Relaxed structures: Ca2PtAu

In Ca2PtAu, one Ca atom in 12 (next to 4 Au and 3 Pt) was replaced by Na, Zr or La. All runs used one cell of 24 atoms, in which the atoms and the lattice relaxed.

Ca2PtAu (Amm2), relaxed in HSE12:
{"group": "Amm2", "cell": {"a": 4.506, "b": 4.002, "c": 10.843}, "sites": [["Au", "2a", 0, 0, 0.5774], ["Ca", "2a", 0, 0, 0.86], ["Ca", "2b", 0.5, 0, 0.1411], ["Pt", "2b", 0.5, 0, 0.4216]]}

Na substituting for Ca (next to 4 Au and 3 Pt) in Ca2PtAu (Amm2), 1 in 12, relaxed in r2SCAN:
{"group": "Imm2", "cell": {"a": 8.817, "b": 11.92, "c": 10.844}, "sites": [["Au", "4c", 0.2483, 0, 0.8318], ["Au", "8e", 0.2473, 0.3324, 0.8274], ["Ca", "2a", 0, 0, 0.3907], ["Ca", "4c", 0.2433, 0.5, 0.6121], ["Ca", "4d", 0, 0.1654, 0.8926], ["Ca", "4d", 0, 0.3302, 0.3909], ["Ca", "8e", 0.2468, 0.3351, 0.108], ["Na", "2b", 0, 0.5, 0.8939], ["Pt", "2a", 0, 0, 0.6686], ["Pt", "2b", 0, 0.5, 0.1805], ["Pt", "4d", 0, 0.1645, 0.169], ["Pt", "4d", 0, 0.3265, 0.6661]]}

Na substituting for Ca (next to 4 Au and 3 Pt) in Ca2PtAu (Amm2), 1 in 12, relaxed in PBEsol:
{"group": "Imm2", "cell": {"a": 8.81, "b": 11.715, "c": 10.747}, "sites": [["Au", "4c", 0.2484, 0.5, 0.331], ["Au", "8e", 0.2475, 0.1678, 0.3262], ["Ca", "2b", 0, 0.5, 0.8911], ["Ca", "4c", 0.2427, 0, 0.1115], ["Ca", "4d", 0, 0.17, 0.8913], ["Ca", "4d", 0, 0.3347, 0.3929], ["Ca", "8e", 0.2463, 0.1648, 0.6075], ["Na", "2a", 0, 0, 0.3943], ["Pt", "2a", 0, 0, 0.6815], ["Pt", "2b", 0, 0.5, 0.17], ["Pt", "4d", 0, 0.1748, 0.1672], ["Pt", "4d", 0, 0.3362, 0.6702]]}

Na substituting for Ca (next to 4 Au and 3 Pt) in Ca2PtAu (Amm2), 1 in 12, relaxed in HSE06:
{"group": "Imm2", "cell": {"a": 8.876, "b": 12.019, "c": 10.911}, "sites": [["Au", "4c", 0.2483, 0.5, 0.3307], ["Au", "8e", 0.247, 0.1676, 0.3264], ["Ca", "2b", 0, 0.5, 0.8907], ["Ca", "4c", 0.243, 0, 0.1121], ["Ca", "4d", 0, 0.1698, 0.8908], ["Ca", "4d", 0, 0.3349, 0.3926], ["Ca", "8e", 0.2468, 0.165, 0.6083], ["Na", "2a", 0, 0, 0.3941], ["Pt", "2a", 0, 0, 0.6813], ["Pt", "2b", 0, 0.5, 0.1696], ["Pt", "4d", 0, 0.1738, 0.1664], ["Pt", "4d", 0, 0.3356, 0.6703]]}

Na substituting for Ca (next to 4 Au and 3 Pt) in Ca2PtAu (Amm2), 1 in 12, relaxed in HSE12:
{"group": "Imm2", "cell": {"a": 8.868, "b": 12.038, "c": 10.92}, "sites": [["Au", "4c", 0.2483, 0.5, 0.3307], ["Au", "8e", 0.2469, 0.1676, 0.3264], ["Ca", "2b", 0, 0.5, 0.8907], ["Ca", "4c", 0.243, 0, 0.1122], ["Ca", "4d", 0, 0.1698, 0.8907], ["Ca", "4d", 0, 0.3349, 0.3927], ["Ca", "8e", 0.2468, 0.165, 0.6083], ["Na", "2a", 0, 0, 0.3942], ["Pt", "2a", 0, 0, 0.6812], ["Pt", "2b", 0, 0.5, 0.1695], ["Pt", "4d", 0, 0.1739, 0.1661], ["Pt", "4d", 0, 0.3356, 0.6703]]}

Zr substituting for Ca (next to 4 Au and 3 Pt) in Ca2PtAu (Amm2), 1 in 12, relaxed in r2SCAN:
{"group": "Imm2", "cell": {"a": 9.032, "b": 11.744, "c": 10.659}, "sites": [["Au", "4c", 0.2446, 0, 0.8236], ["Au", "8e", 0.2486, 0.1575, 0.3334], ["Ca", "2b", 0, 0.5, 0.8972], ["Ca", "4c", 0.2403, 0.5, 0.6068], ["Ca", "4d", 0, 0.1639, 0.8907], ["Ca", "4d", 0, 0.3275, 0.3895], ["Ca", "8e", 0.2491, 0.1688, 0.6114], ["Pt", "2a", 0, 0, 0.6333], ["Pt", "2b", 0, 0.5, 0.1771], ["Pt", "4d", 0, 0.149, 0.1789], ["Pt", "4d", 0, 0.3311, 0.6767], ["Zr", "2a", 0, 0, 0.3806]]}

Zr substituting for Ca (next to 4 Au and 3 Pt) in Ca2PtAu (Amm2), 1 in 12, relaxed in PBEsol:
{"group": "Imm2", "cell": {"a": 8.988, "b": 11.559, "c": 10.578}, "sites": [["Au", "4c", 0.2445, 0.5, 0.1775], ["Au", "8e", 0.2483, 0.3435, 0.6672], ["Ca", "2a", 0, 0, 0.102], ["Ca", "4c", 0.239, 0, 0.3944], ["Ca", "4d", 0, 0.1731, 0.6105], ["Ca", "4d", 0, 0.3362, 0.1093], ["Ca", "8e", 0.2499, 0.1692, 0.8889], ["Pt", "2a", 0, 0, 0.8222], ["Pt", "2b", 0, 0.5, 0.3632], ["Pt", "4d", 0, 0.1692, 0.3222], ["Pt", "4d", 0, 0.3534, 0.8214], ["Zr", "2b", 0, 0.5, 0.6172]]}

Zr substituting for Ca (next to 4 Au and 3 Pt) in Ca2PtAu (Amm2), 1 in 12, relaxed in HSE06:
{"group": "Imm2", "cell": {"a": 9.124, "b": 11.786, "c": 10.716}, "sites": [["Au", "4c", 0.2447, 0.5, 0.3225], ["Au", "8e", 0.2487, 0.3432, 0.8326], ["Ca", "2a", 0, 0, 0.3976], ["Ca", "4c", 0.2398, 0, 0.1069], ["Ca", "4d", 0, 0.1729, 0.8893], ["Ca", "4d", 0, 0.3363, 0.3905], ["Ca", "8e", 0.2485, 0.3313, 0.1113], ["Pt", "2a", 0, 0, 0.6785], ["Pt", "2b", 0, 0.5, 0.1306], ["Pt", "4d", 0, 0.169, 0.1781], ["Pt", "4d", 0, 0.3527, 0.6819], ["Zr", "2b", 0, 0.5, 0.8791]]}

Zr substituting for Ca (next to 4 Au and 3 Pt) in Ca2PtAu (Amm2), 1 in 12, relaxed in HSE12:
{"group": "Imm2", "cell": {"a": 9.132, "b": 11.787, "c": 10.719}, "sites": [["Au", "4c", 0.2446, 0.5, 0.3225], ["Au", "8e", 0.2487, 0.3433, 0.8326], ["Ca", "2a", 0, 0, 0.3975], ["Ca", "4c", 0.2398, 0, 0.1071], ["Ca", "4d", 0, 0.1729, 0.8892], ["Ca", "4d", 0, 0.3363, 0.3906], ["Ca", "8e", 0.2484, 0.3314, 0.1114], ["Pt", "2a", 0, 0, 0.6785], ["Pt", "2b", 0, 0.5, 0.13], ["Pt", "4d", 0, 0.169, 0.1781], ["Pt", "4d", 0, 0.3527, 0.6822], ["Zr", "2b", 0, 0.5, 0.8787]]}

La substituting for Ca (next to 4 Au and 3 Pt) in Ca2PtAu (Amm2), 1 in 12, relaxed in r2SCAN:
{"group": "Imm2", "cell": {"a": 9.026, "b": 11.969, "c": 10.742}, "sites": [["Au", "4c", 0.2493, 0.5, 0.3256], ["Au", "8e", 0.2456, 0.1682, 0.3295], ["Ca", "2a", 0, 0, 0.3904], ["Ca", "4c", 0.2421, 0, 0.1085], ["Ca", "4d", 0, 0.1671, 0.8901], ["Ca", "4d", 0, 0.3376, 0.3916], ["Ca", "8e", 0.2448, 0.1687, 0.6113], ["La", "2b", 0, 0.5, 0.8927], ["Pt", "2a", 0, 0, 0.6712], ["Pt", "2b", 0, 0.5, 0.1617], ["Pt", "4d", 0, 0.171, 0.1704], ["Pt", "4d", 0, 0.3406, 0.6743]]}

La substituting for Ca (next to 4 Au and 3 Pt) in Ca2PtAu (Amm2), 1 in 12, relaxed in PBEsol:
{"group": "Imm2", "cell": {"a": 8.991, "b": 11.765, "c": 10.654}, "sites": [["Au", "4c", 0.2494, 0, 0.8247], ["Au", "8e", 0.2459, 0.3319, 0.8288], ["Ca", "2b", 0, 0.5, 0.8903], ["Ca", "4c", 0.2408, 0.5, 0.6082], ["Ca", "4d", 0, 0.1621, 0.892], ["Ca", "4d", 0, 0.3325, 0.3902], ["Ca", "8e", 0.2442, 0.3313, 0.1106], ["La", "2a", 0, 0, 0.3935], ["Pt", "2a", 0, 0, 0.6629], ["Pt", "2b", 0, 0.5, 0.1719], ["Pt", "4d", 0, 0.1569, 0.1755], ["Pt", "4d", 0, 0.3277, 0.6714]]}

La substituting for Ca (next to 4 Au and 3 Pt) in Ca2PtAu (Amm2), 1 in 12, relaxed in HSE06:
{"group": "Imm2", "cell": {"a": 9.114, "b": 12.026, "c": 10.794}, "sites": [["Au", "4c", 0.2491, 0, 0.8245], ["Au", "8e", 0.2459, 0.3322, 0.8283], ["Ca", "2b", 0, 0.5, 0.8902], ["Ca", "4c", 0.2421, 0.5, 0.6088], ["Ca", "4d", 0, 0.1625, 0.8915], ["Ca", "4d", 0, 0.3327, 0.3898], ["Ca", "8e", 0.2454, 0.3316, 0.1112], ["La", "2a", 0, 0, 0.3916], ["Pt", "2a", 0, 0, 0.6622], ["Pt", "2b", 0, 0.5, 0.1725], ["Pt", "4d", 0, 0.159, 0.1764], ["Pt", "4d", 0, 0.3287, 0.6716]]}

La substituting for Ca (next to 4 Au and 3 Pt) in Ca2PtAu (Amm2), 1 in 12, relaxed in HSE12:
{"group": "Imm2", "cell": {"a": 9.121, "b": 12.03, "c": 10.799}, "sites": [["Au", "4c", 0.2491, 0.5, 0.3245], ["Au", "8e", 0.2459, 0.1678, 0.3282], ["Ca", "2a", 0, 0, 0.3901], ["Ca", "4c", 0.242, 0, 0.1089], ["Ca", "4d", 0, 0.1673, 0.8897], ["Ca", "4d", 0, 0.3376, 0.3915], ["Ca", "8e", 0.2454, 0.1684, 0.6113], ["La", "2b", 0, 0.5, 0.8915], ["Pt", "2a", 0, 0, 0.6725], ["Pt", "2b", 0, 0.5, 0.1625], ["Pt", "4d", 0, 0.1715, 0.1716], ["Pt", "4d", 0, 0.3409, 0.6765]]}
